Computed properties of SnGeSb2TeSe4 (Cm)

This crystal was derived from SnGeSb2Te5 (Cm; itself made from Ge2Sb2Te5 by substitution) by replacing 80% of the Te by Se in an ordered pattern.

Structure relaxed by PBE in the program VASP. Also run on that structure: the hybrid HSE06 (VASP). Relaxed separately: the machine-learned potential MACE-MPA-0.

Computing times, on virtual CPUs of a shared server
Method | k-points | One run
PBE (VASP) | 5×5×4 | 5.4 min on 1 CPU
HSE06 (VASP) | 3×3×2 | 6.1 min on 6 CPUs
MACE-MPA-0 | n/a | under 1 s on 1 CPU
One run is the wall time to compute the 9-atom cell from scratch, at fixed geometry with those k-points, plus any analysis of its bands, orbitals and charges, which differs between methods.

A machine-learned potential finds that this structure, once disturbed, distorts and gains at least 6 meV per atom. Spin-orbit coupling is left out of the properties listed below, though the crystal holds Te.

Property | Method and value
Band gap (eV) | PBE gives 0.09, HSE06 gives 0.18
Formation energy (eV/atom) | PBE gives −0.222, MACE-MPA-0 gives −0.224
Volume per atom (Å³) | PBE gives 29.58, MACE-MPA-0 gives 30.33

At 0 K, MACE-MPA-0 finds it unstable, with imaginary vibration at the zone centre (down to 96i cm⁻¹).

The crystal is monoclinic (Cm). Its primitive cell in POSCAR format:
SnGeSb2TeSe4
1.0
-4.7232 -2.9824 -4.6824
-4.7232 2.9824 -4.6824
9.5111 0 -0.0195
Ge Sn Sb Te Se
1 1 2 1 4
Direct
0.2731 0.2731 0.1823
0.4977 0.4977 0.0166
0.1055 0.1055 0.4287
0.8955 0.8955 0.5824
0.4072 0.4072 0.5897
0.1922 0.1922 0.7769
0.016 0.016 0.0042
0.8036 0.8036 0.2152
0.6092 0.6092 0.4041

Sn has 5 Se at 2.83 to 3.04 and 1 Te at 3.32 Å; Ge has 5 Se at 2.52 to 3.33 and 1 Te at 2.90 Å.